Relaxed structures: BeZnO2

Biaxial strain was applied to BeZnO2 in the (100) plane. Positive strain is tensile. The atoms and the rest of the lattice relaxed, so that the only stress is the imposed one.

BeZnO2 (I-42d), relaxed in r2SCAN (VASP):
{"group": "I-42d", "cell": {"a": 4.264, "c": 7.932}, "sites": [["Be", "4b", 0, 0, 0.5], ["O", "8d", 0.1877, 0.75, 0.625], ["Zn", "4a", 0, 0, 0]]}

BeZnO2 (I-42d), +0.5% biaxial strain in the (100) plane, relaxed in r2SCAN (VASP):
{"group": "I2_12_12_1", "cell": {"a": 4.241, "b": 4.285, "c": 7.972}, "sites": [["Be", "4c", 0, 0.25, 0.1249], ["O", "4a", 0.1876, 0, 0.25], ["O", "4b", 0.25, 0.438, 0], ["Zn", "4c", 0, 0.25, 0.625]]}

BeZnO2 (I-42d), +0.5% biaxial strain in the (100) plane, relaxed in PBEsol (Quantum ESPRESSO):
{"group": "I2_12_12_1", "cell": {"a": 4.23, "b": 4.274, "c": 7.973}, "sites": [["Be", "4c", 0, 0.25, 0.125], ["O", "4a", 0.1877, 0, 0.25], ["O", "4b", 0.25, 0.4381, 0], ["Zn", "4c", 0, 0.25, 0.6249]]}

BeZnO2 (I-42d), +1% biaxial strain in the (100) plane, relaxed in r2SCAN (VASP):
{"group": "I2_12_12_1", "cell": {"a": 4.218, "b": 4.306, "c": 8.011}, "sites": [["Be", "4c", 0, 0.25, 0.1249], ["O", "4a", 0.1875, 0, 0.25], ["O", "4b", 0.25, 0.4384, 0], ["Zn", "4c", 0, 0.25, 0.625]]}

BeZnO2 (I-42d), +1% biaxial strain in the (100) plane, relaxed in PBEsol (Quantum ESPRESSO):
{"group": "I2_12_12_1", "cell": {"a": 4.206, "b": 4.296, "c": 8.013}, "sites": [["Be", "4c", 0, 0.25, 0.125], ["O", "4a", 0.1876, 0, 0.25], ["O", "4b", 0.25, 0.4384, 0], ["Zn", "4c", 0, 0.25, 0.6249]]}

BeZnO2 (I-42d), +1.5% biaxial strain in the (100) plane, relaxed in r2SCAN (VASP):
{"group": "I2_12_12_1", "cell": {"a": 4.195, "b": 4.328, "c": 8.051}, "sites": [["Be", "4c", 0, 0.25, 0.1248], ["O", "4a", 0.1874, 0, 0.25], ["O", "4b", 0.25, 0.4387, 0], ["Zn", "4c", 0, 0.25, 0.625]]}

BeZnO2 (I-42d), +1.5% biaxial strain in the (100) plane, relaxed in PBEsol (Quantum ESPRESSO):
{"group": "I2_12_12_1", "cell": {"a": 4.182, "b": 4.317, "c": 8.052}, "sites": [["Be", "4c", 0, 0.25, 0.1249], ["O", "4a", 0.1875, 0, 0.25], ["O", "4b", 0.25, 0.4387, 0], ["Zn", "4c", 0, 0.25, 0.6248]]}

BeZnO2 (I-42d), +1.5% biaxial strain in the (100) plane, other dimensions held, relaxed in r2SCAN (VASP):
{"group": "I2_12_12_1", "cell": {"a": 4.264, "b": 4.328, "c": 8.051}, "sites": [["Be", "4c", 0, 0.25, 0.1249], ["O", "4a", 0.1883, 0, 0.25], ["O", "4b", 0.25, 0.4389, 0], ["Zn", "4c", 0, 0.25, 0.6251]]}

BeZnO2 (I-42d), +1.5% biaxial strain in the (100) plane, other dimensions held, relaxed in PBEsol (Quantum ESPRESSO):
{"group": "I2_12_12_1", "cell": {"a": 4.253, "b": 4.317, "c": 8.052}, "sites": [["Be", "4c", 0, 0.25, 0.125], ["O", "4a", 0.1883, 0, 0.25], ["O", "4b", 0.25, 0.4388, 0], ["Zn", "4c", 0, 0.25, 0.6249]]}
